Computed properties of NiBiTe (P3m1)

The starting structure is a calculated one from the Alexandria database (agm001266049).

Structure relaxed by r2SCAN in our DFT code. Also run on that structure: the hybrid HSE06 (our DFT code). Relaxed separately: PBEsol (our DFT code) and the machine-learned potential SevenNet-l3i5.

Computing times, on virtual CPUs of a shared AMD EPYC server
Method | k-points | One run
r2SCAN (our DFT code) | 11×11×7 | 45 s on 1 CPU
r2SCAN (VASP) | 11×11×7 | not given
PBEsol (our DFT code) | 11×11×7 | 25 s on 1 CPU
r2SCAN+rVV10 (our DFT code) | 11×11×7 | 81 s on 1 CPU
r2SCAN-L (VASP) | 11×11×7 | not given
HSE06 (our DFT code) | 10×10×7 | 58 s on 4 CPUs
SevenNet-l3i5 | n/a | under 1 s on 1 CPU
PBEsol+DMFT (w2dynamics) | 10×10×6 | not given
One run is the wall time to compute the 3-atom cell from scratch, at fixed geometry with those k-points, plus any analysis of its bands, orbitals and charges, which differs between methods. DMFT's k-points and times are for primitive cells, which can have fewer atoms, and one run covers its bands and all the iterations of its loop.

The properties listed below are for a state with no moment on Ni. The Fermi velocity is from interpolated bands, which at times puts it 10 to 20% too low. HSE06 tends to make a metal's bands too wide and its moments too large, so a GGA is often nearer to measurement. The density of states is a broadened average over interpolated bands, and can be 20% or more from the value at the Fermi level itself.

Trigonal, P3m1 (No. 156), with a = 3.936 Å, c = 5.420 Å
Ni 1b (1/3, 2/3, 0.263)
Te 1c (2/3, 1/3, 0.474)
Bi 1a (0, 0, 0.004)

Property | r2SCAN | HSE06 | PBEsol | SevenNet-l3i5
Formation energy (eV/atom) | −0.156 | n/a | −0.188 | −0.156
Volume per atom (Å³) | 24.23 | n/a | 22.98 | 24.42
Bulk modulus (GPa) | n/a | n/a | 57 | 42
Density of states at E_F (states/eV per atom) | 0.39 | 0.33 | 0.41 | n/a
Highest phonon at Γ (cm⁻¹) | n/a | n/a | 214 | 176
Mean Fermi velocity (10⁵ m/s) | 7.5 | 9.0 | 7.6 | n/a

It has no band gap in r2SCAN, and the states at the Fermi level are mainly Te p, Bi p and Ni d. It has none in HSE06 either. Dynamical mean-field theory (PBEsol+DMFT in w2dynamics; U = 8.5 eV and J = 0.93 eV on Ni d; a static U of 2 eV on Te p) describes the paramagnet at 600 K. Such results depend on U and J, and some true Mott insulators stay metals. The paramagnet is a Fermi liquid. It has a mass enhancement of 1.1 and no large unscreened d moment.

At 0 K, PBEsol finds no imaginary vibration at the zone centre.